Relaxed structures: WO2Cl

Biaxial strain was applied to WO2Cl in the (001) plane. Positive strain is tensile. Indices refer to the conventional cell of the ordered crystal (P4/mmm). The atoms and the rest of the lattice relaxed, so that the only stress is the imposed one.

WO2Cl (P4/mmm), unstable to distortion according to a learned potential, relaxed in LDA (GPAW) (doubtful):
{"group": "P4/mmm", "cell": {"a": 3.746, "c": 4.768}, "sites": [["Cl", "1c", 0.5, 0.5, 0], ["O", "2e", 0, 0.5, 0.5], ["W", "1d", 0.5, 0.5, 0.5]]}

WO2Cl (P4/mmm), -0.8% biaxial strain in the (001) plane, relaxed in LDA (GPAW) (doubtful):
{"group": "P4/mmm", "cell": {"a": 3.716, "c": 4.779}, "sites": [["Cl", "1c", 0.5, 0.5, 0], ["O", "2e", 0, 0.5, 0.5], ["W", "1d", 0.5, 0.5, 0.5]]}

WO2Cl (P4/mmm), +0.8% biaxial strain in the (001) plane, relaxed in LDA (GPAW) (doubtful):
{"group": "P4/mmm", "cell": {"a": 3.776, "c": 4.756}, "sites": [["Cl", "1c", 0.5, 0.5, 0], ["O", "2e", 0, 0.5, 0.5], ["W", "1d", 0.5, 0.5, 0.5]]}

WO2Cl (P4/mmm), +1.6% biaxial strain in the (001) plane, relaxed in LDA (GPAW) (doubtful):
{"group": "P4/mmm", "cell": {"a": 3.806, "c": 4.743}, "sites": [["Cl", "1c", 0.5, 0.5, 0], ["O", "2e", 0, 0.5, 0.5], ["W", "1d", 0.5, 0.5, 0.5]]}

WO2Cl (P4/mmm), +1.6% biaxial strain in the (001) plane, other dimensions held, relaxed in LDA (GPAW) (doubtful):
{"group": "P4/mmm", "cell": {"a": 3.806, "c": 4.768}, "sites": [["Cl", "1c", 0.5, 0.5, 0], ["O", "2e", 0, 0.5, 0.5], ["W", "1d", 0.5, 0.5, 0.5]]}
